Tetragonal Ti2NiAu from first principles

The starting structure is a calculated one from the Open Quantum Materials Database.

Structure relaxed by r2SCAN in our DFT code. Relaxed separately: PBEsol (our DFT code).

Computing times, on virtual CPUs of a shared Intel Xeon server
Method | k-points | One run
r2SCAN (our DFT code) | 12×12×7 | 77 s on 1 CPU
PBEsol (our DFT code) | 12×12×7 | 44 s on 1 CPU
r2SCAN-L (VASP) | 12×12×7 | not given
revTPSS (VASP) | 12×12×7 | not given
HSE06 (our DFT code) | 10×10×6 | 63 s on 4 CPUs
RPA@r2SCAN (VASP) | n/a | not given
One run is the wall time to compute the 4-atom cell from scratch, at fixed geometry with those k-points, plus any analysis of its bands, orbitals and charges, which differs between methods. The RPA's time for a cell covers about twenty starts of its program, on the primitive cell and several k-meshes, which count as one run.

The properties listed below are for a state with no moment on Ni. The plasma energy is the unscreened one, from the bands' slopes on the Fermi surface, which was sampled on a fine grid of its own, and not on the k-mesh. It is not the plasmon's energy, which is shifted by transitions between bands. Among metals that have been measured, Drude fits to optical data mostly come within 10% of such values for simple and noble metals. They are up to about 40% lower for transition metals and their compounds, and lower still for strongly correlated ones. The mean over directions is a root mean square. Spin-orbit coupling can matter with Au: in tests on metals with 5d elements, it lowered the plasma energy by 5% typically and 17% at most. The resistivity is only the part that phonons cause in a perfect, ordered crystal, by the Boltzmann equation with harmonic phonons and no thermal expansion. In tests, half of 74 compounds measured 1.1 to 2 times r2SCAN's value, or 1.2 to 2.1 times PBEsol's, in part from their defects. A quarter measured more, carbides often several times as much, and a few about a third less than was computed. Spin-orbit coupling is left out, and can matter with Au: in tests with Ta, W, Re, Ir and Pt, leaving it out put the resistivity 4 to 36% low. The mean over directions is the inverse of the mean conductivity, and is near a polycrystal's value.

data_Ti2NiAu
_symmetry_space_group_name_H-M 'P4mm'
_symmetry_Int_Tables_number 99
_cell_length_a 3.165
_cell_length_b 3.165
_cell_length_c 6.026
_cell_angle_alpha 90
_cell_angle_beta 90
_cell_angle_gamma 90
loop_
_atom_site_label
_atom_site_fract_x
_atom_site_fract_y
_atom_site_fract_z
Ti1 0 0 0.9957
Ti2 0.5 0.5 0.2815
Ni1 0 0 0.4756
Au1 0.5 0.5 0.7409

Method | Formation energy (eV/atom) | Volume per atom (Å³) | Resistivity from phonons at 300 K (mean over directions), in μΩ cm | Drude plasma energy (mean over directions), in eV
r2SCAN | −0.378 | 15.09 | 24.4 | 3.76
PBEsol | −0.396 | 14.75 | 22.3 | 3.73

It has no band gap in r2SCAN. It has none in HSE06 either. The force field EAM has no result, as it relaxes the crystal to another structure.

At 0 K, r2SCAN finds no imaginary vibration in a supercell of 128 atoms, though the machine-learned potential SevenNet-0 finds a vibration that is very soft or unstable. The RPA's numerical error is about 5 meV per atom in a crystal with a clear gap and 15 in one without, or at times three times that, so it doesn't resolve smaller differences. Its formation energies count from magnetic elements whose own energies can be 0.1 to 0.2 eV per atom off. In RPA@r2SCAN (VASP), at the r2SCAN geometry, this crystal's formation energy from the elements is −0.363 eV/atom.